Hf2Zr2CoRuSi4 (Cm)

Hf2Zr2CoRuSi4 was modelled from HfZrCoSi2 (C2/m) by replacing 50% of the Co by Ru in an ordered pattern.

The geometry is from r2SCAN (VASP, 450 eV cutoff) under symmetry constraints. Single-point runs followed with the hybrid HSE06 (VASP). Values from PBEsol (GPAW) and the machine-learned potential MACE-MPA-0 follow a separate relaxation.

Computing times, on virtual CPUs of a shared AMD EPYC server
Method | k-points | One run
r2SCAN (VASP) | 8×8×4 | not given
r2SCAN (GPAW) | 8×8×4 | 4.7 min on 8 CPUs
PBEsol (GPAW) | 8×8×4 | 2.4 min on 8 CPUs
mBEEF (VASP) | 8×8×4 | not given
TPSS (VASP) | 8×8×4 | not given
HSE06 (VASP) | 8×8×4 | not given
MACE-MPA-0 | n/a | under 1 s on 1 CPU
One run is the wall time to compute the 10-atom cell from scratch, at fixed geometry with those k-points, plus any analysis of its bands, orbitals and charges, which differs between methods. HSE06 (VASP) takes its exact exchange from every second k-point along each axis.

The properties listed below are for a state with no moment on Co. HSE06 tends to make a metal's bands too wide and its moments too large, so a GGA is often nearer to measurement. The density of states is a broadened average over interpolated bands, and can be 20% or more from the value at the Fermi level itself.

The crystal is monoclinic (Cm). Its primitive cell in extended XYZ format, in Å:
10
Lattice="4.9799 -1.9524 0.0145 4.9799 1.9524 0.0145 -4.4994 0 8.2964" pbc="T T T"
Si -0.617 0 7.668
Si 6.031 0 0.57
Si 2.067 0 5.22
Si 3.447 0 3.176
Ru 2.204 0 1.057
Co 3.262 0 7.285
Zr -0.829 0 4.993
Zr 6.305 0 3.335
Hf 9.17 0 1.473
Hf 6.222 0 6.88

Property | r2SCAN | HSE06 | PBEsol | MACE-MPA-0
Formation energy (eV/atom) | −0.910 | n/a | −0.943 | −0.895
Volume per atom (Å³) | 16.16 | n/a | 15.98 | 16.24
Bulk modulus (GPa) | n/a | n/a | n/a | 158
Density of states within 0.4 eV of E_F (states/eV per atom) | 0.52 | 0.40 | 0.57 | n/a

It has no band gap in r2SCAN, and the states at the Fermi level are mainly Co d, Hf d and Zr d. It has none in HSE06 either.

At 0 K, MACE-MPA-0 finds no imaginary vibration in a supercell of 40 atoms. Its r2SCAN energy of mixing from HfZrCoSi2 and HfZrRuSi2 in the C2/m structure is +10 meV/atom.